Relaxed structures: Bi2Sb4Se6Te3

In a sheet of Bi2Sb4Se6Te3, one Se atom in 12 (next to 3 Sb) was replaced by P or S. All runs used one cell of 30 atoms, in which the atoms and the in-plane lattice relaxed.

A sheet of Bi2Sb4Se6Te3, relaxed in PBE (VASP):
30
Lattice="11.0955 -0.0024 0 -1.5827 8.2236 0 0 0 20.2221" pbc="T T F"
Se 6.057 1.164 6.471
Se 1.877 2.493 6.511
Se 9.115 3.88 6.527
Se 5.266 5.276 6.471
Se 1.086 6.605 6.511
Se 8.324 7.992 6.527
Sb 1.141 0.218 8.015
Sb 8.342 1.599 8.018
Bi 4.373 2.97 7.993
Sb 0.349 4.33 8.015
Sb 7.551 5.711 8.018
Bi 3.582 7.082 7.993
Te 3.538 0.679 10.127
Te -0.396 2.056 10.111
Te 6.766 3.43 10.095
Te 2.747 4.791 10.127
Te -1.187 6.168 10.111
Te 5.975 7.542 10.095
Bi 5.931 1.139 12.229
Sb 1.962 2.51 12.204
Sb 9.163 3.891 12.207
Bi 5.14 5.251 12.229
Sb 1.171 6.622 12.204
Sb 8.372 8.003 12.207
Se 1.189 0.229 13.695
Se 8.427 1.616 13.711
Se 0.398 4.341 13.695
Se 7.636 5.728 13.711
Se 4.247 2.945 13.751
Se 3.455 7.057 13.751

P substituting for Se (next to 3 Sb) in a sheet of Bi2Sb4Se6Te3, 1 in 12, relaxed in PBE (VASP):
30
Lattice="11.0666 0.0023 0 -1.5751 8.1677 0 0 0 20.2221" pbc="T T F"
Se 6.09 1.166 6.446
Se 5.258 5.24 6.439
Se 1.868 2.452 6.487
Se 9.106 3.881 6.532
Se 1.049 6.574 6.5
Se 8.334 7.954 6.499
Sb 1.157 0.214 7.966
Sb 8.301 1.595 7.988
Bi 4.355 2.967 7.984
Sb 7.537 5.684 8.008
Bi 3.616 7.012 8.017
Sb 0.362 4.311 8.066
Te 10.667 2.051 10.115
Te 6.743 3.416 10.078
Te 2.747 4.754 10.079
Te 9.872 6.116 10.085
Te 5.961 7.498 10.067
Te 3.536 0.678 10.154
Bi 5.915 1.128 12.217
Sb 9.169 3.865 12.179
Bi 5.084 5.219 12.205
Sb 1.907 2.369 12.275
Sb 1.075 6.665 12.289
Sb 8.469 7.972 12.322
P 1.19 0.221 13.683
Se 8.464 1.605 13.724
Se 4.233 2.903 13.748
Se 0.356 4.306 13.717
Se 7.621 5.714 13.706
Se 3.395 7.021 13.756

S substituting for Se (next to 3 Sb) in a sheet of Bi2Sb4Se6Te3, 1 in 12, relaxed in PBE (VASP):
30
Lattice="11.0703 -0.005 0 -1.5811 8.2127 0 0 0 20.2221" pbc="T T F"
Se 6.023 1.156 6.472
Se 1.868 2.505 6.505
Se 9.089 3.871 6.515
Se 5.254 5.268 6.468
Se 1.098 6.583 6.502
Se 8.296 7.981 6.537
Sb 8.317 1.592 8.021
Bi 4.371 2.972 8.006
Sb 0.372 4.323 7.953
Sb 7.527 5.703 8.024
Bi 3.567 7.063 7.992
Sb 1.116 0.221 8.069
Te 3.536 0.678 10.136
Te 10.669 2.05 10.098
Te 6.746 3.426 10.098
Te -1.183 6.158 10.112
Te 5.966 7.529 10.109
Te 2.725 4.782 10.155
Sb 1.944 2.476 12.204
Bi 5.12 5.239 12.239
Sb 1.146 6.635 12.203
Sb 8.416 7.994 12.158
Bi 5.933 1.142 12.259
Sb 9.125 3.885 12.293
S 1.187 0.227 13.503
Se 8.417 1.629 13.735
Se 0.389 4.333 13.719
Se 7.638 5.711 13.728
Se 4.219 2.929 13.76
Se 3.445 7.054 13.76
